Computed properties of La3Li3Bi3Sb (Cc)

This crystal was modelled from La3Cu3Bi4 (I-43d) by replacing Cu by Li, then replacing 25% of the Bi by Sb in an ordered pattern.

Method
VASP relaxed the cell in PBEsol, with PBE PAW potentials (Li_sv, Sb, La, Bi_d), a 520 eV cutoff, Gaussian smearing of 0.02 eV, at least 30 steps in each loop of a response to a field. That geometry also served for the hybrid HSE06 (VASP). A copy was also relaxed with the machine-learned potential MACE-MPA-0.

Computing times, on virtual CPUs of a shared Intel Xeon server
Method | k-points | One run
PBEsol (VASP) | 3×3×3 | 6.5 min on 8 CPUs
HSE06 (VASP) | 2×2×2 | 9.9 min on 16 CPUs
MACE-MPA-0 | n/a | under 1 s on 1 CPU
One run is the wall time to compute the 20-atom cell from scratch, at fixed geometry with those k-points, plus any analysis of its bands, orbitals and charges, which differs between methods.

Spin-orbit coupling is left out of the properties listed below, though the crystal holds Bi and Sb.

Structure
{"space_group": "Cc (No. 9)", "abc_angstrom": [10.036, 14.214, 8.682], "angles": [90, 125.29, 90], "sites": [["Li", "4a", 0.3134, 0.0621, 0.6257], ["Li", "4a", 0.2466, 0.6243, 0.2478], ["Li", "4a", 0.4373, 0.3131, 0.3764], ["La", "4a", 0.0636, 0.188, 0.6262], ["La", "4a", 0.2535, 0.1236, 0.25], ["La", "4a", 0.1845, 0.4381, 0.3738], ["Sb", "4a", 0.4223, 0.0769, 0.9993], ["Bi", "4a", 0.4075, 0.7495, 0.158], ["Bi", "4a", 0.4996, 0.5002, 0.342], ["Bi", "4a", 0.1718, 0.3282, 0.0009]]}

Properties
Method | Band gap (eV) | Formation energy (eV/atom) | Volume per atom (Å³) | Bulk modulus (GPa)
PBEsol | 0.34 | −0.802 | 25.27 | n/a
HSE06 | 0.67 | n/a | n/a | n/a
MACE-MPA-0 | n/a | −0.766 | 26.70 | 41

In PBEsol the gap is nearly direct; the conduction edge is mainly La d.

Stability
At 0 K, MACE-MPA-0 finds no imaginary vibration at the zone centre.